In2TlAlSbAs3 (Cm)

This crystal was modelled from In2GaAlSb4 (Cm; itself made from InGaSb2 by substitution) by replacing 75% of the Sb by As in an ordered pattern, then replacing Ga by Tl.

PBEsol: plane-wave DFT (VASP), gave the structure
MACE-MPA-0: machine-learned potential, relaxed for itself

Computing times, on virtual CPUs of a shared server
Method | k-points | One run
PBEsol (VASP) | 9×9×5 | not given
r2SCAN (GPAW) | 9×9×5 | 23 min on 8 CPUs
MACE-MPA-0 | n/a | under 1 s on 1 CPU
One run is the wall time to compute the 8-atom cell from scratch, at fixed geometry with those k-points, plus any analysis of its bands, orbitals and charges, which differs between methods.

The crystal is monoclinic (Cm). Its primitive cell in POSCAR format:
In2TlAlSbAs3
1.0
7.1575 -2.164 0.005
7.1575 2.164 0.005
-1.2935 0 7.4139
Al Tl In Sb As
1 1 2 1 3
Direct
0.4988 0.4988 0.5002
0.0088 0.0088 0.002
0.2414 0.2414 0.7257
0.7512 0.7512 0.2707
0.8074 0.8074 0.9364
0.0542 0.0542 0.6611
0.3235 0.3235 0.4406
0.5646 0.5646 0.2133

Al has 4 As at 2.47 to 2.54 Å; Tl has 3 As at 2.72 to 2.75 and 1 Sb at 2.84 Å.

Method | Formation energy (eV/atom) | Volume per atom (Å³) | Bulk modulus (GPa)
PBEsol | −0.108 | 28.71 | n/a
MACE-MPA-0 | −0.153 | 29.87 | 48

It has no band gap in PBEsol.

At 0 K, MACE-MPA-0 finds no imaginary vibration in a supercell of 64 atoms.